Relaxed structures: Na2AuCoO4

Biaxial strain was applied to Na2AuCoO4 in the (100) plane. Positive strain is tensile. Indices refer to the conventional cell of the ordered crystal (Amm2). The atoms and the rest of the lattice relaxed, so that the only stress is the imposed one.

Na2AuCoO4 (Pm), -2% biaxial strain in the (100) plane, spin-polarized, relaxed in PBEsol (VASP):
{"group": "Pm", "cell": {"a": 3.515, "b": 5.688, "c": 5.668, "beta": 108.05}, "sites": [["Au", "1b", 0.7102, 0.5, 0.4202], ["Co", "1a", 0.7164, 0, 0.4329], ["Na", "1a", 0.0007, 0, 0.0012], ["Na", "1b", 0.4302, 0.5, 0.861], ["O", "2c", 0.5965, 0.2248, 0.193], ["O", "2c", 0.8302, 0.2364, 0.6602]]}

Na2AuCoO4 (Pm), -1% biaxial strain in the (100) plane, spin-polarized, relaxed in PBEsol (VASP):
{"group": "Pm", "cell": {"a": 3.551, "b": 5.675, "c": 5.726, "beta": 108.05}, "sites": [["Au", "1b", 0.2896, 0.5, 0.5793], ["Co", "1a", 0.2838, 0, 0.5675], ["Na", "1a", 0.999, 0, 0.9982], ["Na", "1b", 0.5702, 0.5, 0.1396], ["O", "2c", 0.1706, 0.236, 0.3412], ["O", "2c", 0.4027, 0.2251, 0.8056]]}

Na2AuCoO4 (Pm), +1% biaxial strain in the (100) plane, spin-polarized, relaxed in PBEsol (VASP):
{"group": "Pm", "cell": {"a": 3.623, "b": 5.652, "c": 5.842, "beta": 108.05}, "sites": [["Au", "1b", 0.2892, 0.5, 0.5785], ["Co", "1a", 0.2841, 0, 0.5682], ["Na", "1a", 0.9985, 0, 0.9969], ["Na", "1b", 0.5708, 0.5, 0.1412], ["O", "2c", 0.1717, 0.2353, 0.344], ["O", "2c", 0.4016, 0.2256, 0.8028]]}

Na2AuCoO4 (Pm), +2% biaxial strain in the (100) plane, spin-polarized, relaxed in PBEsol (VASP):
{"group": "Pm", "cell": {"a": 3.659, "b": 5.641, "c": 5.9, "beta": 108.05}, "sites": [["Au", "1b", 0.289, 0.5, 0.5781], ["Co", "1a", 0.2843, 0, 0.5685], ["Na", "1a", 0.998, 0, 0.9961], ["Na", "1b", 0.5712, 0.5, 0.1422], ["O", "2c", 0.1725, 0.2349, 0.3454], ["O", "2c", 0.4009, 0.2258, 0.8013]]}

Na2AuCoO4 (Pm), +2% biaxial strain in the (100) plane, other dimensions held, spin-polarized, relaxed in PBEsol (VASP):
{"group": "Pm", "cell": {"a": 3.659, "b": 5.663, "c": 5.9, "beta": 108.05}, "sites": [["Au", "1b", 0.2891, 0.5, 0.5781], ["Co", "1a", 0.2843, 0, 0.5685], ["Na", "1a", 0.9982, 0, 0.9964], ["Na", "1b", 0.571, 0.5, 0.1419], ["O", "2c", 0.1727, 0.235, 0.3461], ["O", "2c", 0.4006, 0.2258, 0.8007]]}
